Relaxed structures: InBNSb

Biaxial strain was applied to InBNSb in the (11-20) plane. Positive strain is tensile. The atoms and the rest of the lattice relaxed, so that the only stress is the imposed one.

InBNSb (P3m1), -0.75% biaxial strain in the (11-20) plane, relaxed in PBEsol (VASP):
{"group": "Cm", "cell": {"a": 6.186, "b": 3.614, "c": 6.066, "beta": 90.0}, "sites": [["B", "2a", 0.1661, 0.5, 0.0719], ["In", "2a", 0.0004, 0, 0.4521], ["N", "2a", 0.1656, 0.5, 0.3235], ["Sb", "2a", 0.0012, 0, 0.9125]]}

InBNSb (P3m1), +0.75% biaxial strain in the (11-20) plane, relaxed in PBEsol (VASP):
{"group": "Cm", "cell": {"a": 6.28, "b": 3.583, "c": 6.158, "beta": 90.0}, "sites": [["B", "2a", 0.3326, 0, 0.9266], ["In", "2a", 0.0005, 0, 0.5483], ["N", "2a", 0.3324, 0, 0.6785], ["Sb", "2a", 0.0012, 0, 0.0866]]}

InBNSb (P3m1), +1.5% biaxial strain in the (11-20) plane, relaxed in PBEsol (VASP):
{"group": "Cm", "cell": {"a": 6.326, "b": 3.567, "c": 6.204, "beta": 90.0}, "sites": [["B", "2a", 0.3318, 0, 0.9258], ["In", "2a", 0.001, 0, 0.5487], ["N", "2a", 0.3315, 0, 0.6795], ["Sb", "2a", 0.0024, 0, 0.0861]]}

InBNSb (P3m1), +1.5% biaxial strain in the (11-20) plane, other dimensions held, relaxed in PBEsol (VASP):
{"group": "Cm", "cell": {"a": 6.326, "b": 3.599, "c": 6.204, "beta": 90.0}, "sites": [["B", "2a", 0.3324, 0, 0.9257], ["In", "2a", 0.0006, 0, 0.5491], ["N", "2a", 0.3322, 0, 0.6794], ["Sb", "2a", 0.0015, 0, 0.0858]]}
